ZrIn2Al (I4/mmm)

The starting structure is a calculated one from the Alexandria database (agm003168913).

How was it computed?
We optimised the atoms and lattice with plane-wave r2SCAN in our DFT code, keeping the symmetry. We then ran the hybrid HSE06 (our DFT code) on the result. For comparison we relaxed it with PBEsol (our DFT code) and the machine-learned potential PET-OMat-S.

Computing times, on virtual CPUs of a shared AMD EPYC server
Method | k-points | One run
r2SCAN (our DFT code) | 9×9×9 | 25 s on 1 CPU
r2SCAN (VASP) | 9×9×9 | not given
PBEsol (our DFT code) | 9×9×9 | 18 s on 1 CPU
SCAN+rVV10 (VASP) | 9×9×9 | not given
r2SCAN+D3(BJ) (our DFT code) | 9×9×9 | 16 s on 1 CPU
HSE06 (our DFT code) | 9×9×9 | 23 s on 6 CPUs
HISS (our DFT code) | 9×9×9 | 29 s on 6 CPUs
PET-OMat-S | n/a | under 1 s on 1 CPU
One run is the wall time to compute the 4-atom cell from scratch, at fixed geometry with those k-points, plus any analysis of its bands, orbitals and charges, which differs between methods.

The Fermi velocity is from interpolated bands, which at times puts it 10 to 20% too low. HSE06 tends to make a metal's bands too wide and its moments too large, so a GGA is often nearer to measurement. The density of states is a broadened average over interpolated bands, and can be 20% or more from the value at the Fermi level itself.

Where are the atoms?
The crystal is tetragonal (I4/mmm). Its primitive cell in fractional coordinates:
a, b, c = 4.139, 4.139, 5.637 Å; α, β, γ = 111.54°, 68.46°, 90°
Al 0.5 0.5 0
Zr 0 0 0
In 0.75 0.75 0.5
In 0.25 0.25 0.5

What does the calculation predict?
Property | Method and value
Formation energy (eV/atom) | r2SCAN gives −0.353, PBEsol gives −0.332, PET-OMat-S gives −0.272
Volume per atom (Å³) | r2SCAN gives 20.64, PBEsol gives 20.17, PET-OMat-S gives 21.01
Bulk modulus (GPa) | PBEsol gives 95, PET-OMat-S gives 84
Density of states at E_F (states/eV per atom) | r2SCAN gives 0.32, HSE06 gives 0.28, PBEsol gives 0.34
Shear modulus (GPa) | PBEsol gives 65, PET-OMat-S gives 58
Debye temperature from elasticity (K) | PBEsol gives 366, PET-OMat-S gives 348
Highest phonon at Γ (cm⁻¹) | PBEsol gives 276, PET-OMat-S gives 258
Mean Fermi velocity (10⁵ m/s) | r2SCAN gives 6.8, HSE06 gives 7.9, PBEsol gives 6.3

It has no band gap in r2SCAN, and the states at the Fermi level are mainly Zr d and In p. It has none in HSE06 or HISS either.

What is known of its stability?
At 0 K, PBEsol finds no imaginary vibration at the zone centre.